Relaxed structures: HfNb2Al2

In HfNb2Al2, one Al atom in 12 was replaced by Si, Ge or Hg. All runs used one cell of 30 atoms, in which the atoms and the lattice relaxed.

HfNb2Al2 (P4/mbm), relaxed in r2SCAN:
{"group": "P4/mbm", "cell": {"a": 7.196, "c": 3.445}, "sites": [["Al", "4g", 0.1233, 0.3767, 0], ["Hf", "2a", 0, 0, 0], ["Nb", "4h", 0.1741, 0.6741, 0.5]]}

HfNb2Al2 (P4/mbm), relaxed in PBEsol:
{"group": "P4/mbm", "cell": {"a": 7.151, "c": 3.425}, "sites": [["Al", "4g", 0.1236, 0.3764, 0], ["Hf", "2a", 0, 0, 0], ["Nb", "4h", 0.1742, 0.6742, 0.5]]}

HfNb2Al2 (P4/mbm), relaxed in r2SCAN+rVV10:
{"group": "P4/mbm", "cell": {"a": 7.18, "c": 3.437}, "sites": [["Al", "4g", 0.1233, 0.3767, 0], ["Hf", "2a", 0, 0, 0], ["Nb", "4h", 0.1741, 0.6741, 0.5]]}

HfNb2Al2 (P4/mbm), relaxed in HSE06:
{"group": "P4/mbm", "cell": {"a": 7.189, "c": 3.432}, "sites": [["Al", "4g", 0.1234, 0.3766, 0], ["Hf", "2a", 0, 0, 0], ["Nb", "4h", 0.1738, 0.6738, 0.5]]}

HfNb2Al2 (P4/mbm), relaxed in HISS:
{"group": "P4/mbm", "cell": {"a": 7.179, "c": 3.419}, "sites": [["Al", "4g", 0.1233, 0.3767, 0], ["Hf", "2a", 0, 0, 0], ["Nb", "4h", 0.1735, 0.6735, 0.5]]}

Si substituting for Al in HfNb2Al2 (P4/mbm), 1 in 12, relaxed in r2SCAN:
{"group": "Amm2", "cell": {"a": 10.332, "b": 10.135, "c": 10.141}, "sites": [["Al", "2a", 0, 0, 0.1231], ["Al", "4c", 0.3357, 0, 0.1233], ["Al", "4c", 0.3416, 0, 0.8761], ["Al", "4d", 0, 0.1237, 0.5001], ["Al", "8f", 0.3272, 0.1237, 0.5008], ["Hf", "4d", 0, 0.248, 0.7508], ["Hf", "8f", 0.3334, 0.2496, 0.2503], ["Nb", "2b", 0.5, 0, 0.3307], ["Nb", "2b", 0.5, 0, 0.6676], ["Nb", "4c", 0.1637, 0, 0.6815], ["Nb", "4c", 0.1658, 0, 0.3236], ["Nb", "4e", 0.5, 0.1794, 0.0013], ["Nb", "8f", 0.1644, 0.1686, 0.9957], ["Si", "2a", 0, 0, 0.878]]}

Si substituting for Al in HfNb2Al2 (P4/mbm), 1 in 12, relaxed in PBEsol:
{"group": "Amm2", "cell": {"a": 10.274, "b": 10.07, "c": 10.078}, "sites": [["Al", "2a", 0, 0, 0.1234], ["Al", "4c", 0.3355, 0, 0.1235], ["Al", "4c", 0.3412, 0, 0.8758], ["Al", "4d", 0, 0.124, 0.5001], ["Al", "8f", 0.3274, 0.124, 0.5009], ["Hf", "4d", 0, 0.2479, 0.7507], ["Hf", "8f", 0.3335, 0.2496, 0.2504], ["Nb", "2b", 0.5, 0, 0.3305], ["Nb", "2b", 0.5, 0, 0.6679], ["Nb", "4c", 0.1636, 0, 0.6815], ["Nb", "4c", 0.1657, 0, 0.3236], ["Nb", "4e", 0.5, 0.1793, 0.0014], ["Nb", "8f", 0.1644, 0.1688, 0.9954], ["Si", "2a", 0, 0, 0.8778]]}

Si substituting for Al in HfNb2Al2 (P4/mbm), 1 in 12, relaxed in r2SCAN+rVV10:
{"group": "Amm2", "cell": {"a": 10.307, "b": 10.114, "c": 10.119}, "sites": [["Al", "2a", 0, 0, 0.1231], ["Al", "4c", 0.3359, 0, 0.1233], ["Al", "4c", 0.3417, 0, 0.876], ["Al", "4d", 0, 0.1237, 0.5001], ["Al", "8f", 0.3271, 0.1237, 0.5008], ["Hf", "4d", 0, 0.248, 0.7507], ["Hf", "8f", 0.3334, 0.2496, 0.2503], ["Nb", "2b", 0.5, 0, 0.3309], ["Nb", "2b", 0.5, 0, 0.6675], ["Nb", "4c", 0.1637, 0, 0.6816], ["Nb", "4c", 0.1658, 0, 0.3235], ["Nb", "4e", 0.5, 0.1796, 0.0013], ["Nb", "8f", 0.1644, 0.1686, 0.9957], ["Si", "2a", 0, 0, 0.878]]}

Si substituting for Al in HfNb2Al2 (P4/mbm), 1 in 12, relaxed in HSE06:
{"group": "Amm2", "cell": {"a": 10.295, "b": 10.126, "c": 10.13}, "sites": [["Al", "2a", 0, 0, 0.1237], ["Al", "4c", 0.3361, 0, 0.1233], ["Al", "4c", 0.3421, 0, 0.8759], ["Al", "4d", 0, 0.1236, 0.5], ["Al", "8f", 0.3267, 0.1239, 0.5009], ["Hf", "4d", 0, 0.248, 0.7507], ["Hf", "8f", 0.3335, 0.2496, 0.2504], ["Nb", "2b", 0.5, 0, 0.3317], ["Nb", "2b", 0.5, 0, 0.6666], ["Nb", "4c", 0.1637, 0, 0.6815], ["Nb", "4c", 0.166, 0, 0.3238], ["Nb", "4e", 0.5, 0.1795, 0.0012], ["Nb", "8f", 0.1639, 0.1678, 0.9955], ["Si", "2a", 0, 0, 0.8778]]}

Si substituting for Al in HfNb2Al2 (P4/mbm), 1 in 12, relaxed in HISS:
{"group": "Amm2", "cell": {"a": 10.268, "b": 10.106, "c": 10.107}, "sites": [["Al", "2a", 0, 0, 0.1238], ["Al", "4c", 0.3363, 0, 0.1233], ["Al", "4c", 0.3427, 0, 0.876], ["Al", "4d", 0, 0.1235, 0.5], ["Al", "8f", 0.3262, 0.124, 0.5009], ["Hf", "4d", 0, 0.248, 0.7507], ["Hf", "8f", 0.3335, 0.2496, 0.2503], ["Nb", "2b", 0.5, 0, 0.3322], ["Nb", "2b", 0.5, 0, 0.6659], ["Nb", "4c", 0.164, 0, 0.6816], ["Nb", "4c", 0.1662, 0, 0.3238], ["Nb", "4e", 0.5, 0.1796, 0.0013], ["Nb", "8f", 0.1636, 0.1674, 0.9956], ["Si", "2a", 0, 0, 0.8777]]}

Ge substituting for Al in HfNb2Al2 (P4/mbm), 1 in 12, relaxed in r2SCAN:
{"group": "Amm2", "cell": {"a": 10.35, "b": 10.146, "c": 10.151}, "sites": [["Al", "2a", 0, 0, 0.1243], ["Al", "4c", 0.3346, 0, 0.1235], ["Al", "4c", 0.3403, 0, 0.8764], ["Al", "4d", 0, 0.1237, 0.5003], ["Al", "8f", 0.33, 0.1236, 0.5001], ["Ge", "2a", 0, 0, 0.8764], ["Hf", "4d", 0, 0.2495, 0.7502], ["Hf", "8f", 0.3333, 0.25, 0.7501], ["Nb", "2b", 0.5, 0, 0.3285], ["Nb", "2b", 0.5, 0, 0.6694], ["Nb", "4c", 0.1659, 0, 0.3248], ["Nb", "4c", 0.1661, 0, 0.6783], ["Nb", "4e", 0.5, 0.1776, 0.0016], ["Nb", "8f", 0.1658, 0.1707, 0.9977]]}

Ge substituting for Al in HfNb2Al2 (P4/mbm), 1 in 12, relaxed in PBEsol:
{"group": "Amm2", "cell": {"a": 10.292, "b": 10.08, "c": 10.087}, "sites": [["Al", "2a", 0, 0, 0.1246], ["Al", "4c", 0.3345, 0, 0.1238], ["Al", "4c", 0.34, 0, 0.8761], ["Al", "4d", 0, 0.1239, 0.5003], ["Al", "8f", 0.3299, 0.1238, 0.5002], ["Ge", "2a", 0, 0, 0.8762], ["Hf", "4d", 0, 0.2494, 0.7502], ["Hf", "8f", 0.3333, 0.25, 0.2501], ["Nb", "2b", 0.5, 0, 0.3285], ["Nb", "2b", 0.5, 0, 0.6696], ["Nb", "4c", 0.1659, 0, 0.6785], ["Nb", "4c", 0.1659, 0, 0.3247], ["Nb", "4e", 0.5, 0.1776, 0.0016], ["Nb", "8f", 0.1657, 0.1708, 0.9974]]}

Ge substituting for Al in HfNb2Al2 (P4/mbm), 1 in 12, relaxed in r2SCAN+rVV10:
{"group": "Amm2", "cell": {"a": 10.325, "b": 10.124, "c": 10.129}, "sites": [["Al", "2a", 0, 0, 0.1243], ["Al", "4c", 0.3347, 0, 0.1235], ["Al", "4c", 0.3404, 0, 0.8764], ["Al", "4d", 0, 0.1237, 0.5003], ["Al", "8f", 0.3298, 0.1236, 0.5001], ["Ge", "2a", 0, 0, 0.8764], ["Hf", "4d", 0, 0.2495, 0.7502], ["Hf", "8f", 0.3333, 0.25, 0.7501], ["Nb", "2b", 0.5, 0, 0.3286], ["Nb", "2b", 0.5, 0, 0.6694], ["Nb", "4c", 0.1659, 0, 0.3247], ["Nb", "4c", 0.1661, 0, 0.6784], ["Nb", "4e", 0.5, 0.1777, 0.0016], ["Nb", "8f", 0.1658, 0.1707, 0.9977]]}

Ge substituting for Al in HfNb2Al2 (P4/mbm), 1 in 12, relaxed in HSE06:
{"group": "Amm2", "cell": {"a": 10.311, "b": 10.137, "c": 10.141}, "sites": [["Al", "2a", 0, 0, 0.1249], ["Al", "4c", 0.3346, 0, 0.1236], ["Al", "4c", 0.3408, 0, 0.8763], ["Al", "4d", 0, 0.1237, 0.5004], ["Al", "8f", 0.3296, 0.1238, 0.5001], ["Ge", "2a", 0, 0, 0.8762], ["Hf", "4d", 0, 0.2495, 0.7502], ["Hf", "8f", 0.3333, 0.2499, 0.25], ["Nb", "2b", 0.5, 0, 0.3291], ["Nb", "2b", 0.5, 0, 0.6686], ["Nb", "4c", 0.1659, 0, 0.3251], ["Nb", "4c", 0.1663, 0, 0.6783], ["Nb", "4e", 0.5, 0.1775, 0.0016], ["Nb", "8f", 0.1655, 0.17, 0.9974]]}

Ge substituting for Al in HfNb2Al2 (P4/mbm), 1 in 12, relaxed in HISS:
{"group": "Amm2", "cell": {"a": 10.286, "b": 10.115, "c": 10.117}, "sites": [["Al", "2a", 0, 0, 0.1248], ["Al", "4c", 0.3347, 0, 0.1236], ["Al", "4c", 0.3414, 0, 0.8763], ["Al", "4d", 0, 0.1236, 0.5004], ["Al", "8f", 0.3293, 0.1238, 0.5], ["Ge", "2a", 0, 0, 0.8761], ["Hf", "4d", 0, 0.2494, 0.7503], ["Hf", "8f", 0.3333, 0.2499, 0.25], ["Nb", "2b", 0.5, 0, 0.3294], ["Nb", "2b", 0.5, 0, 0.668], ["Nb", "4c", 0.1659, 0, 0.3252], ["Nb", "4c", 0.1666, 0, 0.6785], ["Nb", "4e", 0.5, 0.1776, 0.0018], ["Nb", "8f", 0.1653, 0.1695, 0.9974]]}

Hg substituting for Al in HfNb2Al2 (P4/mbm), 1 in 12, relaxed in r2SCAN:
{"group": "Amm2", "cell": {"a": 10.401, "b": 10.2, "c": 10.196}, "sites": [["Al", "2a", 0, 0, 0.125], ["Al", "4c", 0.3291, 0, 0.1239], ["Al", "4c", 0.3291, 0, 0.8775], ["Al", "4d", 0, 0.123, 0.5004], ["Al", "8f", 0.3416, 0.1234, 0.498], ["Hf", "4d", 0, 0.2474, 0.2495], ["Hf", "8f", 0.3334, 0.2491, 0.7494], ["Hg", "2a", 0, 0, 0.8736], ["Nb", "2b", 0.5, 0, 0.3192], ["Nb", "2b", 0.5, 0, 0.6799], ["Nb", "4c", 0.1675, 0, 0.3292], ["Nb", "4c", 0.1733, 0, 0.6661], ["Nb", "4e", 0.5, 0.1681, 0.0001], ["Nb", "8f", 0.1699, 0.1803, 0.0048]]}

Hg substituting for Al in HfNb2Al2 (P4/mbm), 1 in 12, relaxed in PBEsol:
{"group": "Amm2", "cell": {"a": 10.332, "b": 10.14, "c": 10.134}, "sites": [["Al", "2a", 0, 0, 0.1254], ["Al", "4c", 0.3282, 0, 0.8774], ["Al", "4c", 0.3285, 0, 0.1241], ["Al", "4d", 0, 0.1231, 0.5006], ["Al", "8f", 0.342, 0.1236, 0.4978], ["Hf", "4d", 0, 0.2477, 0.2498], ["Hf", "8f", 0.3333, 0.249, 0.7492], ["Hg", "2a", 0, 0, 0.8737], ["Nb", "2b", 0.5, 0, 0.318], ["Nb", "2b", 0.5, 0, 0.6809], ["Nb", "4c", 0.1675, 0, 0.3293], ["Nb", "4c", 0.1734, 0, 0.6661], ["Nb", "4e", 0.5, 0.1673, 0.0001], ["Nb", "8f", 0.1696, 0.1808, 0.0049]]}

Hg substituting for Al in HfNb2Al2 (P4/mbm), 1 in 12, relaxed in r2SCAN+rVV10:
{"group": "Amm2", "cell": {"a": 10.376, "b": 10.177, "c": 10.172}, "sites": [["Al", "2a", 0, 0, 0.1251], ["Al", "4c", 0.3288, 0, 0.1239], ["Al", "4c", 0.3289, 0, 0.8775], ["Al", "4d", 0, 0.123, 0.5005], ["Al", "8f", 0.3418, 0.1234, 0.498], ["Hf", "4d", 0, 0.2476, 0.2496], ["Hf", "8f", 0.3334, 0.2491, 0.7494], ["Hg", "2a", 0, 0, 0.8736], ["Nb", "2b", 0.5, 0, 0.3188], ["Nb", "2b", 0.5, 0, 0.6802], ["Nb", "4c", 0.1675, 0, 0.3292], ["Nb", "4c", 0.1732, 0, 0.6661], ["Nb", "4e", 0.5, 0.1679, 0.0002], ["Nb", "8f", 0.1698, 0.1804, 0.0047]]}

Hg substituting for Al in HfNb2Al2 (P4/mbm), 1 in 12, relaxed in HSE06:
{"group": "Amm2", "cell": {"a": 10.362, "b": 10.192, "c": 10.187}, "sites": [["Al", "2a", 0, 0, 0.1248], ["Al", "4c", 0.3286, 0, 0.1241], ["Al", "4c", 0.3289, 0, 0.8775], ["Al", "4d", 0, 0.1232, 0.5008], ["Al", "8f", 0.3421, 0.1235, 0.4979], ["Hf", "4d", 0, 0.2472, 0.2496], ["Hf", "8f", 0.3334, 0.249, 0.7494], ["Hg", "2a", 0, 0, 0.8735], ["Nb", "2b", 0.5, 0, 0.319], ["Nb", "2b", 0.5, 0, 0.6798], ["Nb", "4c", 0.1672, 0, 0.3299], ["Nb", "4c", 0.1741, 0, 0.6657], ["Nb", "4e", 0.5, 0.1674, 0.0004], ["Nb", "8f", 0.1704, 0.1802, 0.0045]]}

Hg substituting for Al in HfNb2Al2 (P4/mbm), 1 in 12, relaxed in HISS:
{"group": "Amm2", "cell": {"a": 10.324, "b": 10.178, "c": 10.173}, "sites": [["Al", "2a", 0, 0, 0.1246], ["Al", "4c", 0.3279, 0, 0.1241], ["Al", "4c", 0.3285, 0, 0.8774], ["Al", "4d", 0, 0.1232, 0.5008], ["Al", "8f", 0.3426, 0.1235, 0.4979], ["Hf", "4d", 0, 0.2471, 0.2495], ["Hf", "8f", 0.3335, 0.249, 0.7496], ["Hg", "2a", 0, 0, 0.8735], ["Nb", "2b", 0.5, 0, 0.3188], ["Nb", "2b", 0.5, 0, 0.68], ["Nb", "4c", 0.1669, 0, 0.3306], ["Nb", "4c", 0.1738, 0, 0.665], ["Nb", "4e", 0.5, 0.1668, 0.0005], ["Nb", "8f", 0.1707, 0.1801, 0.0043]]}
